Monoclinic Zr4Te5S from first principles

The starting structure is a calculated one from the Alexandria database (agm003656789).

Method
We optimised the atoms and lattice with plane-wave r2SCAN in VASP, keeping the symmetry. We then ran the hybrid HSE06 (VASP) on the result. For comparison we relaxed it with PBEsol (VASP) and the machine-learned potential PET-OMAD-S.

Computing times, on virtual CPUs of a shared Intel Xeon server
Method | k-points | One run
r2SCAN (VASP) | 8×4×8 | not given
r2SCAN (GPAW) | 8×4×8 | 21 min on 8 CPUs
PBEsol (VASP) | 8×4×8 | not given
rMGGAC (VASP) | 8×4×8 | not given
HSE06 (VASP) | 8×4×8 | not given
PET-OMAD-S | n/a | under 1 s on 1 CPU
One run is the wall time to compute the 10-atom cell from scratch, at fixed geometry with those k-points, plus any analysis of its bands, orbitals and charges, which differs between methods. HSE06 (VASP) takes its exact exchange from every second k-point along each axis.

The formation energy's elemental references include the S8 molecule. HSE06 tends to make a metal's bands too wide and its moments too large, so a GGA is often nearer to measurement. The density of states is a broadened average over interpolated bands, and can be 20% or more from the value at the Fermi level itself. The k-mesh alone can make changes of about 3% in the density of states, so its trend here is hardly resolved.

Structure
The crystal is monoclinic, C2/m (No. 12), with a = 17.543 Å, b = 3.906 Å, c = 8.013 Å, β = 102.4°. Its sites are S 2c (0, 0, 1/2); Zr 4i (0.1466, 0, 0.572), 4i (0.5015, 0, 0.288); Te 2a (0, 0, 0), 4i (0.6722, 0, 0.320), 4i (0.3351, 0, 0.159).

Properties
Property | r2SCAN | HSE06 | PBEsol | PET-OMAD-S
Formation energy (eV/atom) | −1.189 | n/a | −1.083 | −1.086
Volume per atom (Å³) | 26.82 | n/a | 25.25 | 25.35
Bulk modulus (GPa) | n/a | n/a | n/a | 56
Density of states at E_F (states/eV per atom) | 0.34 | 0.24 | 0.36 | n/a

It has no band gap in r2SCAN, and the states at the Fermi level are mainly Zr d and Te p. It has none in HSE06 either. With 11×5×11 k-points in place of 8×4×8, r2SCAN gives a density of states at E_F of 0.31 states/eV per atom.

Stability
At 0 K, PET-OMAD-S finds no imaginary vibration in a supercell of 20 atoms.